Monoclinic Mo4Cr3N7 from first principles

This crystal was built from Zr4Cr3N7 (C2/m; itself made from ZrN by substitution) by replacing Zr by Mo.

PBEsol: plane-wave DFT (VASP), gave the structure
SevenNet-l3i5: machine-learned potential, relaxed for itself

Computing times, on virtual CPUs of a shared Intel Xeon server
Method | k-points | One run
PBEsol (VASP) | 7×7×4 | 2.9 min on 8 CPUs
SevenNet-l3i5 | n/a | 1.5 s on 1 CPU
One run is the wall time to compute the 14-atom cell from scratch, at fixed geometry with those k-points, plus any analysis of its bands, orbitals and charges, which differs between methods.

A machine-learned potential finds that this structure, once disturbed, distorts and gains at least 21 meV per atom. The density of states is a broadened average over interpolated bands, and can be 20% or more from the value at the Fermi level itself. The spins were started parallel, and another order may lie lower.

Method | Formation energy (eV/atom) | Spin moment per atom (μB) | Volume per atom (Å³) | Density of states within 0.4 eV of E_F (states/eV per atom)
PBEsol | −0.465 | 0.52 | 9.31 | 0.50
SevenNet-l3i5 | −0.299 | n/a | 9.51 | n/a

It has no band gap in PBEsol, and the states at the Fermi level are mainly Mo d and Cr d.

At 0 K, SevenNet-l3i5 finds it unstable, with imaginary vibration at the zone centre (down to 220i cm⁻¹).

The crystal is monoclinic (C2/m). Its primitive cell in fractional coordinates:
a, b, c = 5.317, 5.317, 6.548 Å; α, β, γ = 100.16°, 100.16°, 45.84°
N 0.852 0.852 0.5795
N 0.148 0.148 0.4205
N 0.4426 0.4426 0.2859
N 0.6957 0.6957 0.1641
N 0 0 0
N 0.3043 0.3043 0.8359
N 0.5574 0.5574 0.7141
Cr 0.5 0.5 0
Cr 0.3601 0.3601 0.5461
Cr 0.6399 0.6399 0.4539
Mo 0.2234 0.2234 0.13
Mo 0.7766 0.7766 0.87
Mo 0.0874 0.0874 0.7239
Mo 0.9126 0.9126 0.2761